Relaxed structures: RhAsSe

Hydrostatic pressure was applied to RhAsSe. The atoms and the lattice relaxed at each pressure.

RhAsSe (P213), relaxed in r2SCAN+D3(BJ):
{"group": "P2_13", "cell": {"a": 5.939}, "sites": [["As", "4a", 0.1316, 0.8684, 0.3684], ["Rh", "4a", 0.2452, 0.2452, 0.2452], ["Se", "4a", 0.1326, 0.3674, 0.6327]]}

RhAsSe (P213), at 5 GPa, relaxed in r2SCAN:
{"group": "P2_13", "cell": {"a": 5.905}, "sites": [["As", "4a", 0.1315, 0.8685, 0.3685], ["Rh", "4a", 0.2455, 0.2455, 0.2455], ["Se", "4a", 0.1325, 0.3675, 0.6325]]}

RhAsSe (P213), at 5 GPa, relaxed in PBEsol:
{"group": "P2_13", "cell": {"a": 5.861}, "sites": [["As", "4a", 0.13, 0.87, 0.37], ["Rh", "4a", 0.2467, 0.2467, 0.2467], ["Se", "4a", 0.1313, 0.3687, 0.6313]]}

RhAsSe (P213), at 5 GPa, relaxed in r2SCAN+D3(BJ):
{"group": "P2_13", "cell": {"a": 5.878}, "sites": [["As", "4a", 0.1313, 0.8687, 0.3687], ["Rh", "4a", 0.2457, 0.2457, 0.2457], ["Se", "4a", 0.1324, 0.3676, 0.6324]]}

RhAsSe (P213), at 10 GPa, relaxed in r2SCAN:
{"group": "P2_13", "cell": {"a": 5.851}, "sites": [["As", "4a", 0.1312, 0.8688, 0.3688], ["Rh", "4a", 0.2459, 0.2459, 0.2459], ["Se", "4a", 0.1322, 0.3678, 0.6322]]}

RhAsSe (P213), at 10 GPa, relaxed in PBEsol:
{"group": "P2_13", "cell": {"a": 5.809}, "sites": [["As", "4a", 0.1298, 0.8702, 0.3702], ["Rh", "4a", 0.247, 0.247, 0.247], ["Se", "4a", 0.1311, 0.3689, 0.6311]]}

RhAsSe (P213), at 10 GPa, relaxed in r2SCAN+D3(BJ):
{"group": "P2_13", "cell": {"a": 5.826}, "sites": [["As", "4a", 0.1311, 0.8689, 0.3689], ["Rh", "4a", 0.246, 0.246, 0.246], ["Se", "4a", 0.1321, 0.3679, 0.6321]]}

RhAsSe (P213), at 20 GPa, relaxed in r2SCAN:
{"group": "P2_13", "cell": {"a": 5.76}, "sites": [["As", "4a", 0.1309, 0.8691, 0.3691], ["Rh", "4a", 0.2464, 0.2464, 0.2464], ["Se", "4a", 0.1318, 0.3682, 0.6318]]}

RhAsSe (P213), at 20 GPa, relaxed in PBEsol:
{"group": "P2_13", "cell": {"a": 5.722}, "sites": [["As", "4a", 0.1296, 0.8704, 0.3704], ["Rh", "4a", 0.2474, 0.2474, 0.2474], ["Se", "4a", 0.1308, 0.3692, 0.6308]]}

RhAsSe (P213), at 20 GPa, relaxed in r2SCAN+D3(BJ):
{"group": "P2_13", "cell": {"a": 5.738}, "sites": [["As", "4a", 0.1308, 0.8692, 0.3692], ["Rh", "4a", 0.2466, 0.2466, 0.2466], ["Se", "4a", 0.1317, 0.3683, 0.6317]]}
